Tetragonal Ta5Mo4Ni from first principles

The starting structure is a calculated one from the Alexandria database (agm003644341).

Method
Structure relaxed by r2SCAN in our DFT code. Also run on that structure: the hybrid HSE06 (our DFT code). Relaxed separately: PBEsol (our DFT code) and the machine-learned potential SevenNet-0.

Computing times, on virtual CPUs of a shared AMD EPYC server
Method | k-points | One run
r2SCAN (our DFT code) | 11×11×2 | 58 s on 1 CPU
r2SCAN (VASP) | 11×11×2 | not given
PBEsol (our DFT code) | 11×11×2 | 39 s on 1 CPU
r2SCAN (our DFT code, second run) | 11×11×2 | 42 s on 1 CPU
HSE06 (our DFT code) | 10×10×2 | 50 s on 6 CPUs
SevenNet-0 | n/a | under 1 s on 1 CPU
One run is the wall time to compute the 10-atom cell from scratch, at fixed geometry with those k-points, plus any analysis of its bands, orbitals and charges, which differs between methods.

The properties listed below are for a state with no moment on Ni. HSE06 tends to make a metal's bands too wide and its moments too large, so a GGA is often nearer to measurement. The density of states is a broadened average over interpolated bands, and can be 20% or more from the value at the Fermi level itself.

Structure
The crystal is tetragonal (P4/mmm). Its primitive cell in POSCAR format:
Ta5Mo4Ni
1.0
3.216 0 0
0 3.216 0
0 0 15.6681
Ni Mo Ta
1 4 5
Direct
0.5 0.5 0.5
0.5 0.5 0.1024
0.5 0.5 0.8976
0.5 0.5 0.3088
0.5 0.5 0.6912
0 0 0
0 0 0.2055
0 0 0.7945
0 0 0.4057
0 0 0.5943

Properties
Formation energy (eV/atom): r2SCAN gives −0.172, PBEsol gives −0.169, SevenNet-0 gives −0.271
Volume per atom (Å³): r2SCAN gives 16.20, PBEsol gives 15.91, SevenNet-0 gives 16.50
Bulk modulus (GPa): PBEsol gives 239, SevenNet-0 gives 228
Density of states at E_F (states/eV per atom): r2SCAN gives 0.73, HSE06 gives 0.56, PBEsol gives 0.78
Shear modulus (GPa): PBEsol gives 79, SevenNet-0 gives 35
Debye temperature from elasticity (K): PBEsol gives 315, SevenNet-0 gives 214
Highest phonon at Γ (cm⁻¹): PBEsol gives 244, SevenNet-0 gives 164

It has no band gap in r2SCAN, and the states at the Fermi level are mainly Ta d and Mo d. It has none in HSE06 either.

Stability
At 0 K, PBEsol finds no imaginary vibration at the zone centre, though SevenNet-0 finds it unstable, with imaginary vibration in a supercell of 40 atoms (down to 70i cm⁻¹).